Crystal record: SrSiV2O8 (P-3)

The starting structure is a calculated one from the Alexandria database (agm004876650).

The geometry is from PBEsol (our DFT code, 420 eV cutoff) under symmetry constraints. Single-point runs followed with the hybrid HSE06 (VASP). Values from local-orbital LDA+U (SIESTA; U = 2.5 eV on V 3d) and the machine-learned potential PET-OMat-S follow a separate relaxation.

Computing times, on virtual CPUs of a shared AMD EPYC server
Method | k-points | One run
PBEsol (our DFT code) | 6×6×4 | 23 s on 1 CPU
LDA+U (SIESTA) | 6×6×4 | not given
r2SCAN (our DFT code) | 6×6×4 | 22 s on 1 CPU
HISS (our DFT code) | 4×4×3 | 69 s on 1 CPU
HSE06 (VASP) | 4×4×3 | not given
HSE06 (our DFT code) | 4×4×3 | 60 s on 1 CPU
PET-OMat-S | n/a | under 1 s on 1 CPU
One run is the wall time to compute the 12-atom cell from scratch, at fixed geometry with those k-points, plus any analysis of its bands, orbitals and charges, which differs between methods. Semilocal runs correct the energies, forces and stresses of HISS (our DFT code), HSE06 (VASP) and HSE06 (our DFT code) for a coarse k-mesh, and a single run's time leaves them out.

The relaxed crystal lies within 0.1 Å of the higher symmetry P-3m1. In a test of crystals so near a higher symmetry, about one in twenty had stopped over 1 meV per atom short of its minimum. The HSE06 k-mesh is coarse, which can put its gap about 0.1 eV off.

The crystal is trigonal, P-3 (No. 147), with a = 5.293 Å, c = 6.557 Å. Its sites are O 2d (1/3, 2/3, 0.010), 6g (0.1478, 0.3069, 0.337); Si 1b (0, 0, 1/2); V 2d (1/3, 2/3, 0.260); Sr 1a (0, 0, 0).

Property | PBEsol | HSE06 | LDA+U | PET-OMat-S
Band gap (eV) | 2.99 | 4.51 | 3.37 | n/a
Formation energy (eV/atom) | −2.674 | n/a | n/a | n/a
Volume per atom (Å³) | 13.26 | n/a | 12.13 | 13.96
Bulk modulus (GPa) | 79 | n/a | 46 | 85
Harmonic-mean electron mass (m_e) | n/a | n/a | 2.557 | n/a
Harmonic-mean hole mass (m_e) | n/a | 1.71 | n/a | n/a
Shear modulus (GPa) | 42 | n/a | 42 | 42
Debye temperature from elasticity (K) | 476 | n/a | 463 | 483
Highest TO phonon at Γ (cm⁻¹) | 1013 | n/a | 985 | 981

In PBEsol the gap is nearly direct; the valence edge is mainly O p; the conduction edge is mainly V d.

At 0 K, PBEsol finds no imaginary vibration at the zone centre, though r2SCAN in our DFT code finds a vibration that is very soft or unstable.